Relaxed structures from a DFT study of interstitial Pd in SiO2 (P3221)

They can include metastable forms and reference structures, such as a clean host or a free molecule. Learned potentials proposed many of the starting structures, and made any amorphous part.

A periodic cell (O48PdSi24, charge +2), relaxed in r2SCAN:
73
Lattice="-4.9196 -8.521 0 -9.8392 0 0 0 0 -10.8317" pbc="T T T"
Si -13.38 -6.198 -10.788
Si -8.437 -6.084 -10.822
Pd -10.261 -8.094 -10.401
O -6.966 -6.013 -10.254
O -4.634 -2.127 -10.158
O -9.528 -1.781 -10.245
O -11.992 -5.683 -10.092
O -7.152 -2.781 -9.741
O -4.536 -6.718 -9.631
O -2.106 -2.579 -9.628
O -9.497 -6.44 -9.542
Si -8.555 -2.322 -9.08
Si -6.01 -6.514 -9.012
Si -3.556 -2.395 -8.953
Si -11.063 -6.179 -8.895
O -11.467 -7.762 -8.587
O -6.598 -7.889 -8.421
O -9.172 -3.614 -8.344
O -3.976 -3.735 -8.18
O -8.306 -1.129 -8.029
O -3.577 -1.106 -7.969
O -6.016 -5.371 -7.884
O -11.015 -5.291 -7.603
Si -12.366 -8.498 -7.339
Si -7.591 -8.471 -7.272
Si -5.064 -4.31 -7.12
Si -10.009 -4.124 -7.057
O -13.3 -7.36 -6.704
O -8.557 -7.289 -6.728
O -5.987 -3.111 -6.571
O -10.924 -2.965 -6.457
O -6.443 -0.555 -6.233
O -9.042 -4.793 -5.967
O -1.797 -0.502 -6.03
O -4.27 -5.011 -5.905
Si -8.565 -6.257 -5.471
Si -6.037 -1.932 -5.472
Si -13.518 -6.416 -5.389
Si -1.191 -1.819 -5.323
O -7.082 -6.125 -4.861
O -4.594 -1.702 -4.793
O -12.1 -6.184 -4.668
O -9.561 -1.533 -4.722
O -4.704 -7.093 -4.321
O -9.554 -6.804 -4.315
O -7.1 -2.328 -4.323
O -2.143 -2.322 -4.119
Si -6.135 -6.679 -3.688
Si -10.975 -6.591 -3.598
Si -8.544 -2.165 -3.638
Si -3.662 -2.234 -3.59
O -4.146 -3.682 -3.076
O -9.095 -3.576 -3.077
O -11.36 -7.984 -2.852
O -6.861 -7.899 -2.9
O -5.943 -5.553 -2.558
O -10.873 -5.44 -2.464
O -8.421 -1.171 -2.348
O -3.745 -1.202 -2.32
Si -5.044 -4.388 -1.949
Si -9.987 -4.221 -1.903
Si -7.428 -0.079 -1.752
Si -2.758 -0.087 -1.725
O -6.069 -3.328 -1.279
O -10.938 -3.141 -1.184
O -8.681 -7.494 -0.891
O -13.089 -7.446 -0.933
O -4.111 -4.945 -0.759
O -8.952 -4.815 -0.769
O -6.456 -0.867 -0.616
O -1.775 -0.662 -0.594
Si -6.069 -2.378 -0.009
Si -11.007 -2.045 0

A periodic cell (O48PdSi24, charge +2, atomic moments summing to 1.9 μB), relaxed in r2SCAN:
73
Lattice="-4.9196 -8.521 0 -9.8392 0 0 0 0 -10.8317" pbc="T T T"
Si -3.62 -6.229 -10.816
O -7.025 -5.916 -10.191
O -4.677 -2.099 -10.189
O -9.535 -1.77 -10.2
O -12.05 -5.813 -10.13
Pd -9.794 -8.501 -10.044
O -4.608 -6.748 -9.655
O -9.576 -6.415 -9.661
O -7.158 -2.738 -9.726
O -2.13 -2.587 -9.676
Si -6.056 -6.487 -9.008
Si -3.558 -2.432 -8.987
Si -8.557 -2.296 -9.033
Si -11.077 -6.248 -8.949
O -11.395 -7.793 -8.47
O -6.657 -7.873 -8.444
O -9.146 -3.6 -8.309
O -4.011 -3.742 -8.219
O -3.621 -1.068 -8.076
O -8.307 -1.108 -7.98
O -6.005 -5.399 -7.826
O -11.035 -5.279 -7.703
Si -12.36 -8.476 -7.285
Si -7.604 -8.478 -7.281
Si -5.068 -4.302 -7.107
Si -10.029 -4.167 -7.082
O -13.309 -7.323 -6.698
O -8.583 -7.335 -6.702
O -5.968 -3.079 -6.578
O -10.944 -3.022 -6.446
O -1.813 -0.573 -6.084
O -6.49 -0.549 -6.137
O -9.077 -4.847 -5.984
O -4.221 -4.946 -5.902
Si -8.567 -6.283 -5.455
Si -13.477 -6.362 -5.395
Si -6.042 -1.937 -5.435
Si -1.185 -1.858 -5.33
O -7.069 -6.136 -4.881
O -4.593 -1.708 -4.766
O -12.043 -6.147 -4.701
O -9.553 -1.531 -4.746
O -4.658 -7.019 -4.317
O -9.525 -6.819 -4.269
O -7.099 -2.388 -4.306
O -2.135 -2.33 -4.116
Si -6.106 -6.655 -3.7
Si -10.967 -6.591 -3.591
Si -8.548 -2.171 -3.646
Si -3.645 -2.223 -3.566
O -9.141 -3.579 -3.128
O -6.768 -7.929 -2.953
O -4.138 -3.663 -3.032
O -11.396 -7.978 -2.871
O -5.968 -5.526 -2.56
O -10.887 -5.446 -2.45
O -8.404 -1.195 -2.347
O -3.69 -1.173 -2.312
Si -5.076 -4.36 -1.933
Si -9.989 -4.222 -1.924
Si -7.454 -0.052 -1.749
Si -2.681 -0.05 -1.75
O -6.11 -3.271 -1.309
O -10.921 -3.135 -1.19
O -13.228 -7.423 -1.04
O -8.54 -7.467 -0.913
O -8.917 -4.783 -0.826
O -4.185 -4.914 -0.706
O -6.492 -0.76 -0.563
O -1.718 -0.65 -0.608
Si -6.168 -2.308 -0.059
Si -8.458 -6.066 -0.025
Si -10.982 -2.038 -0.015

A periodic cell (O48PdSi24, charge +4), relaxed in r2SCAN:
73
Lattice="-4.9196 -8.521 0 -9.8392 0 0 0 0 -10.8317" pbc="T T T"
O -7.022 -5.968 -10.217
O -4.655 -1.964 -10.219
O -9.49 -1.801 -10.2
O -12.014 -5.824 -10.143
Pd -9.67 -8.519 -9.921
O -4.569 -6.734 -9.665
O -7.097 -2.71 -9.72
O -2.106 -2.56 -9.653
O -9.572 -6.551 -9.628
Si -6.019 -6.473 -9.031
Si -3.536 -2.39 -9.006
Si -8.522 -2.334 -9.029
Si -11.102 -6.282 -8.928
O -6.587 -7.853 -8.416
O -11.421 -7.826 -8.448
O -9.103 -3.674 -8.359
O -4.036 -3.635 -8.189
O -3.66 -0.927 -8.191
O -6 -5.345 -7.887
O -8.31 -1.175 -7.932
O -11.014 -5.299 -7.7
Si -12.384 -8.52 -7.259
Si -7.584 -8.403 -7.286
Si -5.093 -4.272 -7.109
Si -9.995 -4.173 -7.108
O -13.355 -7.363 -6.692
O -8.574 -7.272 -6.723
O -6.001 -3.079 -6.541
O -10.889 -2.986 -6.512
O -1.891 -0.608 -6.098
O -6.495 -0.539 -6.102
O -9.068 -4.806 -5.964
O -4.231 -4.953 -5.937
Si -8.566 -6.247 -5.451
Si -13.506 -6.365 -5.407
Si -6.07 -1.935 -5.402
Si -1.195 -1.871 -5.363
O -7.072 -6.12 -4.866
O -12.06 -6.154 -4.74
O -4.611 -1.725 -4.745
O -9.59 -1.507 -4.715
O -4.678 -7.004 -4.301
O -9.541 -6.817 -4.295
O -7.138 -2.376 -4.283
O -2.139 -2.386 -4.161
Si -6.128 -6.633 -3.669
Si -10.99 -6.604 -3.624
Si -3.638 -2.274 -3.579
Si -8.583 -2.166 -3.614
O -4.122 -3.719 -3.059
O -9.156 -3.577 -3.094
O -11.416 -7.999 -2.925
O -6.828 -7.885 -2.917
O -10.92 -5.461 -2.484
O -5.965 -5.512 -2.528
O -8.433 -1.177 -2.321
O -3.655 -1.246 -2.31
Si -10.016 -4.26 -1.924
Si -5.064 -4.341 -1.916
Si -7.467 -0.012 -1.767
Si -2.668 -0.116 -1.735
O -6.072 -3.205 -1.33
O -10.93 -3.186 -1.152
O -13.231 -7.346 -1.107
O -8.587 -7.605 -0.821
O -8.957 -4.895 -0.843
O -4.182 -4.852 -0.663
O -6.509 -0.691 -0.564
O -1.662 -0.675 -0.62
Si -6.181 -2.235 -0.094
Si -3.6 -6.195 -0.003
Si -8.459 -6.133 -0.019
Si -10.939 -2.058 -0.006

A periodic cell (O48PdSi24), relaxed in r2SCAN:
73
Lattice="-4.9196 -8.521 0 -9.8392 0 0 0 0 -10.8317" pbc="T T T"
Si -13.398 -6.257 -10.77
Si -8.419 -6.142 -10.789
Si -6.167 -2.188 -10.825
Si -10.988 -2.046 -10.816
O -4.696 -1.835 -10.253
O -11.915 -5.975 -10.161
O -6.913 -5.91 -10.227
O -9.536 -1.84 -10.155
O -2.202 -2.483 -9.674
O -4.524 -6.69 -9.551
O -7.099 -2.633 -9.589
O -9.266 -6.461 -9.41
Si -3.671 -2.239 -9.059
Si -10.863 -6.519 -9.011
Si -6.025 -6.459 -8.994
Si -8.55 -2.299 -8.961
O -11.384 -7.939 -8.424
O -6.611 -7.843 -8.404
O -4.173 -3.595 -8.353
O -9.117 -3.622 -8.254
O -3.623 -1.053 -7.963
O -8.424 -1.1 -7.887
O -10.977 -5.445 -7.79
O -6.022 -5.369 -7.8
Si -12.382 -8.485 -7.267
Si -7.58 -8.478 -7.273
Si -5.089 -4.214 -7.175
Si -10.074 -4.288 -7.137
O -13.287 -7.285 -6.684
O -8.502 -7.353 -6.582
O -11.074 -3.172 -6.537
O -6.024 -3.077 -6.521
O -1.75 -0.633 -6.122
O -9.14 -4.884 -5.955
O -4.141 -4.831 -6.022
O -6.588 -0.565 -6.049
Si -13.425 -6.238 -5.464
Si -8.573 -6.28 -5.378
Si -1.233 -1.994 -5.436
Si -6.098 -1.943 -5.373
O -9.575 -1.772 -4.886
O -11.999 -5.979 -4.755
O -7.104 -6.049 -4.751
O -4.647 -1.705 -4.713
O -4.615 -6.846 -4.371
O -9.563 -6.844 -4.222
O -7.124 -2.42 -4.22
O -2.183 -2.42 -4.199
Si -6.039 -6.596 -3.665
Si -8.626 -2.227 -3.662
Si -11.027 -6.562 -3.603
Si -3.643 -2.212 -3.554
O -6.557 -7.983 -3.023
O -11.664 -7.942 -3.032
O -9.135 -3.619 -3.026
O -4.159 -3.605 -2.934
O -5.888 -5.523 -2.473
O -8.683 -1.082 -2.525
O -10.897 -5.463 -2.415
O -3.565 -1.104 -2.369
Si -9.979 -4.271 -1.814
Si -5.035 -4.344 -1.797
Si -7.662 -0.041 -1.831
Si -2.524 -0.01 -1.793
O -13.441 -7.424 -1.067
O -8.252 -7.308 -1.106
O -6.08 -3.33 -1.117
O -10.95 -3.178 -1.135
O -8.941 -4.794 -0.684
O -6.838 -0.919 -0.732
O -4.049 -4.895 -0.643
O -1.591 -0.649 -0.65
Pd -10.497 -7.552 -0.544

A periodic cell (O48PdSi24, charge -2), relaxed in r2SCAN:
73
Lattice="-4.9196 -8.521 0 -9.8392 0 0 0 0 -10.8317" pbc="T T T"
Si -8.4 -6.285 -10.729
O -11.851 -5.984 -10.283
O -4.733 -1.683 -10.206
O -6.951 -5.984 -10.124
O -9.79 -2.127 -10.139
O -7.2 -2.464 -9.822
O -2.427 -2.835 -9.7
O -9.44 -6.725 -9.573
O -4.261 -5.922 -9.206
Si -10.971 -6.493 -9.066
Si -8.601 -2.325 -9.059
Si -5.783 -6.445 -9.047
Si -3.78 -2.243 -9.032
O -11.502 -7.876 -8.396
O -6.266 -7.913 -8.433
O -8.935 -3.688 -8.259
O -4.52 -3.341 -8.158
O -3.377 -1.022 -8.063
O -8.531 -1.123 -7.978
O -10.916 -5.393 -7.86
O -6.18 -5.466 -7.726
Si -7.336 -8.462 -7.364
Si -7.553 -0.024 -7.301
Si -9.966 -4.298 -7.172
Si -5.253 -4.32 -7.111
O -8.271 -7.297 -6.767
O -10.887 -3.114 -6.57
O -13.376 -7.455 -6.537
O -6.254 -3.362 -6.261
O -6.617 -0.756 -6.205
O -4.132 -4.915 -6.088
O -1.644 -0.617 -6.106
O -9.125 -4.945 -5.96
Si -8.556 -6.378 -5.478
Si -3.64 -6.295 -5.413
Si -6.163 -2.04 -5.352
Si -1.146 -1.983 -5.421
O -4.639 -1.814 -4.865
O -12.043 -6.047 -4.729
O -9.55 -1.741 -4.743
O -9.657 -7.136 -4.586
O -7.219 -6.113 -4.623
O -4.713 -6.79 -4.31
O -2.18 -2.458 -4.274
O -7.101 -2.291 -4.075
Si -10.975 -6.739 -3.706
Si -3.662 -2.254 -3.66
Si -6.104 -6.553 -3.538
Si -8.579 -2.071 -3.481
O -11.512 -8.108 -3.09
O -4.154 -3.629 -2.993
O -6.561 -7.956 -2.869
O -9.026 -3.454 -2.796
O -10.443 -5.61 -2.685
O -3.636 -1.084 -2.545
O -6.007 -5.378 -2.443
O -8.652 -0.879 -2.413
Si -12.583 -8.221 -1.753
Si -9.88 -4.406 -1.821
Si -5.073 -4.223 -1.779
Si -2.62 -0.098 -1.768
O -12.81 -6.608 -1.665
O -6.036 -3.014 -1.265
O -11.068 -3.52 -1.159
O -8.359 -7.479 -0.998
O -1.828 -1.015 -0.691
O -6.632 -0.487 -0.705
O -8.924 -4.942 -0.636
O -4.194 -4.727 -0.559
Pd -14.565 -8.21 -0.054
Si -6.165 -1.89 -0.108
Si -3.599 -6.233 -0.024
Si -11.218 -2.414 -0.007

A periodic cell (O48PdSi24, charge -1, atomic moments summing to 0.7 μB), relaxed in r2SCAN:
73
Lattice="-4.9196 -8.521 0 -9.8392 0 0 0 0 -10.8317" pbc="T T T"
Si -8.537 -6.216 -10.779
Si -6.284 -2.303 -10.823
Si -13.375 -6.261 -10.74
O -6.958 -6.033 -10.264
O -4.822 -2.012 -10.192
O -9.634 -1.687 -10.186
O -11.937 -5.928 -10.117
O -2.266 -2.462 -9.773
O -4.546 -6.754 -9.579
O -7.286 -2.726 -9.646
O -9.232 -6.009 -9.193
Si -3.696 -2.304 -9.062
Si -6.057 -6.518 -9.037
Si -10.804 -6.443 -9.028
Si -8.685 -2.229 -8.994
O -11.276 -7.898 -8.4
O -6.607 -7.897 -8.384
O -4.1 -3.672 -8.32
O -9.382 -3.416 -8.201
O -3.635 -1.113 -7.972
O -8.382 -1.022 -7.977
O -6.006 -5.413 -7.841
O -11.13 -5.43 -7.733
Si -12.318 -8.459 -7.312
Si -2.666 -0.018 -7.277
Si -5.075 -4.278 -7.185
Si -10.179 -4.302 -7.116
O -13.23 -7.272 -6.722
O -8.507 -7.433 -6.56
O -6.009 -3.112 -6.569
O -11.17 -3.294 -6.326
O -9.095 -4.91 -6.063
O -1.749 -0.711 -6.141
O -6.588 -0.604 -6.076
O -4.161 -4.869 -5.991
Si -13.394 -6.273 -5.477
Si -8.558 -6.288 -5.425
Si -6.087 -1.982 -5.416
Si -1.253 -2.022 -5.352
O -9.572 -1.798 -4.859
O -7.08 -6.063 -4.807
O -4.638 -1.75 -4.75
O -12.012 -6.032 -4.69
O -4.6 -6.952 -4.457
O -9.552 -6.793 -4.252
O -7.105 -2.455 -4.254
O -2.184 -2.338 -4.074
Si -6.008 -6.647 -3.741
Si -8.59 -2.243 -3.658
Si -10.979 -6.538 -3.55
Si -3.675 -2.132 -3.508
O -6.486 -8.063 -3.144
O -9.074 -3.617 -2.983
O -11.5 -7.93 -2.897
O -4.162 -3.499 -2.821
O -5.775 -5.545 -2.595
O -8.588 -1.063 -2.551
O -10.893 -5.401 -2.413
O -3.672 -0.931 -2.422
Si -7.49 -8.364 -1.895
Si -5.054 -4.367 -1.797
Si -9.967 -4.236 -1.772
Si -7.585 -0.051 -1.802
O -8.089 -6.932 -1.507
O -10.938 -3.061 -1.212
O -6.183 -3.418 -1.139
O -13.322 -7.419 -1.048
O -6.781 -0.929 -0.695
O -1.726 -0.548 -0.7
O -4.1 -4.924 -0.623
O -9.03 -4.754 -0.588
Pd -9.913 -8.023 -0.063
Si -1.224 -1.938 -0.061

A periodic cell (O48PdSi24, charge +1, atomic moments summing to 1 μB), relaxed in r2SCAN:
73
Lattice="-4.9196 -8.521 0 -9.8392 0 0 0 0 -10.8317" pbc="T T T"
Si -13.372 -6.252 -10.775
Si -8.39 -6.052 -10.83
Si -10.992 -2.022 -10.83
Pd -10.165 -8.202 -10.505
O -6.916 -5.925 -10.234
O -4.665 -2.17 -10.218
O -9.525 -1.769 -10.21
O -11.958 -5.797 -10.123
O -7.151 -2.748 -9.671
O -2.128 -2.542 -9.651
O -4.523 -6.733 -9.593
O -9.41 -6.374 -9.555
Si -6.002 -6.483 -9.001
Si -10.965 -6.285 -8.953
Si -3.591 -2.373 -9.005
Si -8.557 -2.282 -9.024
O -11.401 -7.787 -8.466
O -6.627 -7.852 -8.422
O -9.169 -3.561 -8.278
O -3.986 -3.697 -8.191
O -8.326 -1.082 -7.978
O -3.623 -1.074 -8.031
O -5.982 -5.373 -7.835
O -10.998 -5.321 -7.69
Si -12.352 -8.459 -7.299
Si -7.624 -8.471 -7.303
Si -5.044 -4.276 -7.111
Si -10.047 -4.171 -7.073
O -13.298 -7.317 -6.681
O -8.577 -7.313 -6.697
O -5.973 -3.084 -6.555
O -11.023 -3.064 -6.45
O -6.507 -0.551 -6.133
O -1.835 -0.567 -6.088
O -9.079 -4.824 -5.961
O -4.219 -4.937 -5.893
Si -8.572 -6.272 -5.45
Si -13.466 -6.35 -5.394
Si -6.068 -1.935 -5.425
Si -1.247 -1.879 -5.36
O -7.077 -6.136 -4.861
O -9.596 -1.598 -4.809
O -12.047 -6.117 -4.669
O -4.639 -1.696 -4.722
O -4.648 -7.031 -4.335
O -9.539 -6.814 -4.271
O -7.137 -2.388 -4.305
O -2.182 -2.339 -4.127
Si -6.093 -6.687 -3.709
Si -8.603 -2.184 -3.678
Si -10.971 -6.59 -3.567
Si -3.676 -2.213 -3.535
O -9.154 -3.585 -3.1
O -6.725 -7.986 -2.991
O -4.165 -3.647 -2.987
O -11.426 -7.984 -2.877
O -5.932 -5.579 -2.556
O -8.536 -1.125 -2.451
O -10.862 -5.461 -2.411
O -3.686 -1.145 -2.3
Si -5.058 -4.417 -1.894
Si -9.98 -4.224 -1.873
Si -7.5 -0.105 -1.783
Si -2.664 -0.021 -1.753
O -6.135 -3.422 -1.223
O -10.932 -3.13 -1.172
O -13.19 -7.482 -0.971
O -8.467 -7.345 -1.029
O -8.915 -4.754 -0.757
O -4.103 -4.978 -0.727
O -6.591 -0.961 -0.707
O -1.708 -0.63 -0.609
Si -6.139 -2.383 -0.021

A periodic cell (O48PdSi24, charge +3, atomic moments summing to 1 μB), relaxed in r2SCAN:
73
Lattice="-4.9196 -8.521 0 -9.8392 0 0 0 0 -10.8317" pbc="T T T"
O -7.025 -5.967 -10.209
O -4.657 -1.966 -10.212
O -9.495 -1.799 -10.199
O -12.02 -5.829 -10.143
Pd -9.67 -8.518 -9.923
O -4.574 -6.735 -9.664
O -7.101 -2.705 -9.722
O -2.109 -2.559 -9.656
O -9.575 -6.548 -9.637
Si -6.019 -6.471 -9.021
Si -3.535 -2.393 -8.998
Si -8.524 -2.327 -9.026
Si -11.107 -6.288 -8.929
O -6.588 -7.852 -8.413
O -11.419 -7.829 -8.449
O -9.102 -3.667 -8.356
O -4.037 -3.64 -8.19
O -3.65 -0.929 -8.191
O -6.006 -5.339 -7.884
O -8.312 -1.164 -7.938
O -11.005 -5.297 -7.711
Si -12.389 -8.512 -7.25
Si -7.581 -8.404 -7.276
Si -5.097 -4.27 -7.1
Si -9.996 -4.169 -7.104
O -13.356 -7.356 -6.694
O -8.57 -7.273 -6.718
O -6.009 -3.074 -6.549
O -10.9 -2.988 -6.519
O -1.884 -0.612 -6.094
O -6.495 -0.542 -6.105
O -9.069 -4.811 -5.966
O -4.233 -4.954 -5.935
Si -13.503 -6.366 -5.401
Si -8.566 -6.248 -5.441
Si -6.067 -1.936 -5.399
Si -1.191 -1.88 -5.356
O -7.069 -6.116 -4.864
O -4.608 -1.724 -4.753
O -12.054 -6.153 -4.746
O -9.585 -1.519 -4.726
O -4.675 -6.999 -4.297
O -9.533 -6.811 -4.281
O -7.128 -2.38 -4.278
O -2.141 -2.396 -4.162
Si -6.12 -6.63 -3.67
Si -10.988 -6.597 -3.628
Si -3.639 -2.274 -3.588
Si -8.578 -2.164 -3.625
O -4.127 -3.714 -3.056
O -9.152 -3.576 -3.096
O -11.413 -7.992 -2.92
O -6.816 -7.892 -2.924
O -10.927 -5.458 -2.479
O -5.981 -5.515 -2.515
O -8.432 -1.18 -2.327
O -3.654 -1.244 -2.314
Si -10.018 -4.259 -1.931
Si -5.067 -4.347 -1.923
Si -7.472 -0.016 -1.775
Si -2.665 -0.118 -1.748
O -6.068 -3.21 -1.321
O -13.237 -7.358 -1.101
O -10.929 -3.19 -1.149
O -8.575 -7.602 -0.821
O -8.958 -4.888 -0.84
O -4.185 -4.86 -0.667
O -6.507 -0.689 -0.567
O -1.667 -0.675 -0.619
Si -6.185 -2.231 -0.095
Si -3.605 -6.202 -0.005
Si -8.456 -6.13 -0.025
Si -10.94 -2.058 -0.011

A periodic cell (O48PdSi24, charge +2, atomic moments summing to 1.9 μB), relaxed in r2SCAN:
73
Lattice="-4.9196 -8.521 0 -9.8392 0 0 0 0 -10.8317" pbc="T T T"
Si -13.423 -6.248 -10.789
Si -11.025 -2.076 -10.769
O -7.069 -6.237 -10.349
O -9.561 -1.74 -10.182
O -11.985 -5.951 -10.1
O -4.551 -1.884 -10.134
O -7.028 -2.452 -9.793
O -4.583 -6.763 -9.623
O -9.51 -6.722 -9.553
O -2.102 -2.663 -9.545
Si -6.105 -6.623 -9.125
Si -8.461 -2.235 -9.124
Si -10.981 -6.482 -8.97
Si -3.566 -2.333 -8.962
O -8.886 -3.677 -8.51
O -6.564 -7.974 -8.381
O -11.538 -7.79 -8.241
O -4.07 -3.717 -8.152
O -6.196 -5.401 -8.04
O -8.383 -1.205 -7.885
O -10.861 -5.278 -7.797
O -3.489 -1.233 -7.788
Si -9.684 -4.231 -7.268
Si -5.317 -4.357 -7.247
Si -7.512 -0.067 -7.165
Si -2.567 -0.042 -7.2
O -8.432 -7.431 -6.562
O -6.157 -3.192 -6.573
O -10.633 -3.07 -6.557
O -13.477 -7.577 -6.456
Pd -2.539 -4.282 -6.532
O -4.422 -5.138 -6.066
O -8.817 -4.889 -6.116
O -6.539 -0.672 -6.031
O -1.603 -0.623 -6.03
Si -8.493 -6.311 -5.407
Si -6.073 -2.07 -5.387
Si -3.797 -6.494 -5.302
Si -10.855 -1.935 -5.339
O -4.548 -1.97 -4.868
O -12.164 -5.966 -4.807
O -7.08 -6.133 -4.673
O -9.449 -1.689 -4.644
O -9.659 -6.689 -4.369
O -2.113 -2.634 -4.361
O -7.022 -2.532 -4.175
O -4.686 -6.937 -4.076
Si -11.077 -6.484 -3.651
Si -3.577 -2.412 -3.647
Si -8.461 -2.286 -3.491
Si -6.148 -6.617 -3.447
O -11.609 -7.882 -3.066
O -4.072 -3.819 -3.034
O -9.058 -3.676 -2.946
O -6.687 -7.982 -2.814
O -10.992 -5.386 -2.485
O -3.553 -1.302 -2.485
O -6.03 -5.448 -2.352
O -8.371 -1.208 -2.3
Si -12.375 -8.509 -1.777
Si -10.014 -4.298 -1.798
Si -5.032 -4.303 -1.81
Si -2.745 -0.131 -1.721
O -5.893 -3.055 -1.264
O -8.689 -7.548 -1.132
O -13.3 -7.38 -1.095
O -10.934 -3.155 -1.132
O -9.095 -4.981 -0.662
O -6.397 -0.535 -0.674
O -4.13 -4.874 -0.595
O -1.867 -0.734 -0.508
Si -5.969 -1.972 -0.076
Si -8.594 -6.369 -0.024

A periodic cell (O48PdSi24, charge +1, atomic moments summing to 1 μB), relaxed in r2SCAN:
73
Lattice="-4.9196 -8.521 0 -9.8392 0 0 0 0 -10.8317" pbc="T T T"
Si -13.422 -6.292 -10.805
Si -1.153 -1.902 -10.781
O -7.041 -6.187 -10.339
O -11.969 -6.057 -10.154
O -4.59 -1.707 -10.22
O -9.521 -1.589 -10.203
O -7.069 -2.44 -9.77
O -4.581 -6.897 -9.685
O -9.497 -6.812 -9.698
O -2.136 -2.354 -9.583
Si -6.065 -6.612 -9.125
Si -8.513 -2.209 -9.101
Si -10.938 -6.562 -9.019
Si -3.633 -2.186 -9.009
O -9.097 -3.615 -8.568
O -11.44 -7.947 -8.358
O -6.607 -7.937 -8.382
O -4.142 -3.594 -8.41
O -6.03 -5.42 -8.038
O -10.84 -5.443 -7.852
O -8.398 -1.2 -7.843
O -3.647 -1.072 -7.821
Si -5.103 -4.315 -7.337
Si -9.957 -4.199 -7.337
Si -7.559 -8.49 -7.211
Si -7.459 -0.059 -7.21
O -6.108 -3.246 -6.663
O -10.905 -3.069 -6.687
O -13.299 -7.449 -6.534
O -8.43 -7.272 -6.541
O -4.206 -4.955 -6.161
O -8.921 -4.687 -6.18
O -6.513 -0.737 -6.058
O -1.756 -0.624 -6.022
Si -8.441 -6.032 -5.474
Si -6.123 -2.194 -5.466
Si -10.977 -2.013 -5.468
Si -3.629 -6.272 -5.449
O -12.036 -5.878 -4.808
O -7.016 -5.896 -4.762
O -4.6 -2.105 -4.812
O -9.521 -1.756 -4.829
Pd -9.405 -8.518 -4.539
O -4.606 -6.774 -4.262
O -9.539 -6.409 -4.287
O -7.097 -2.6 -4.263
O -2.083 -2.626 -4.293
Si -6.054 -6.516 -3.606
Si -11.051 -6.3 -3.619
Si -3.521 -2.483 -3.607
Si -8.542 -2.233 -3.634
O -6.661 -7.909 -3.051
O -11.454 -7.757 -3.035
O -4.016 -3.825 -2.907
O -9.091 -3.559 -2.915
O -8.403 -1.044 -2.557
O -3.523 -1.241 -2.542
O -5.975 -5.464 -2.386
O -11.012 -5.256 -2.415
Si -12.389 -8.444 -1.881
Si -2.646 -0.028 -1.87
Si -5.04 -4.319 -1.742
Si -10 -4.192 -1.743
O -8.57 -7.43 -1.279
O -13.321 -7.311 -1.224
O -5.936 -3.086 -1.224
O -10.92 -3.076 -1.052
O -6.519 -0.572 -0.753
O -9.047 -4.916 -0.666
O -1.718 -0.581 -0.681
O -4.171 -4.888 -0.51
Si -8.543 -6.331 -0.078
Si -6.03 -1.952 -0.072

A periodic cell (O48PdSi24), relaxed in r2SCAN:
73
Lattice="-4.9196 -8.521 0 -9.8392 0 0 0 0 -10.8317" pbc="T T T"
Si -8.532 -6.228 -10.805
Si -6.088 -1.916 -10.768
O -12.016 -6.056 -10.239
O -7.066 -6.011 -10.176
O -9.542 -1.732 -10.21
O -4.604 -1.702 -10.183
O -4.627 -6.807 -9.704
O -2.15 -2.496 -9.706
O -9.522 -6.724 -9.638
O -7.084 -2.398 -9.589
Si -11.013 -6.539 -9.063
Si -6.061 -6.536 -9.02
Si -3.603 -2.264 -9.049
Si -8.573 -2.201 -9.004
O -11.469 -7.964 -8.459
O -4.133 -3.662 -8.454
O -6.6 -7.914 -8.371
O -9.099 -3.591 -8.375
O -10.967 -5.412 -7.903
O -5.971 -5.421 -7.855
O -3.536 -1.179 -7.854
O -8.551 -1.061 -7.851
Si -12.458 -8.457 -7.274
Si -10.021 -4.291 -7.246
Si -5.039 -4.251 -7.249
Si -2.611 -0.029 -7.215
O -13.261 -7.14 -6.79
O -5.977 -3.075 -6.651
O -10.973 -3.191 -6.552
O -8.464 -7.42 -6.549
O -9.071 -4.914 -6.099
O -4.092 -4.804 -6.072
O -1.688 -0.691 -6.06
O -6.658 -0.596 -6.08
Si -6.085 -1.979 -5.473
Si -8.529 -6.268 -5.419
Si -13.406 -6.208 -5.43
Si -1.217 -2.08 -5.401
O -11.92 -5.999 -4.802
O -7.057 -5.971 -4.825
O -4.643 -1.717 -4.796
O -9.566 -1.871 -4.733
Pd -14.245 -8.251 -4.449
O -7.078 -2.558 -4.327
O -9.492 -6.748 -4.213
O -2.21 -2.525 -4.218
O -4.56 -6.225 -4.035
Si -10.976 -6.536 -3.606
Si -6.133 -6.348 -3.557
Si -8.487 -2.374 -3.588
Si -3.676 -2.221 -3.602
O -11.499 -7.936 -2.983
O -9.05 -3.755 -2.998
O -6.657 -7.745 -2.926
O -4.24 -3.562 -2.924
O -3.571 -1.068 -2.478
O -10.939 -5.446 -2.406
O -6.22 -5.246 -2.377
O -8.36 -1.309 -2.371
Si -7.567 -8.46 -1.799
Si -10.001 -4.287 -1.795
Si -5.16 -4.198 -1.758
Si -7.523 -0.024 -1.816
O -13.423 -7.407 -1.222
O -10.906 -3.085 -1.213
O -8.519 -7.356 -1.125
O -6.055 -3.053 -1.076
O -4.197 -4.905 -0.667
O -1.692 -0.596 -0.671
O -9.065 -4.843 -0.604
O -6.588 -0.536 -0.598
Si -3.643 -6.289 -0.046
Si -1.153 -1.976 -0.036
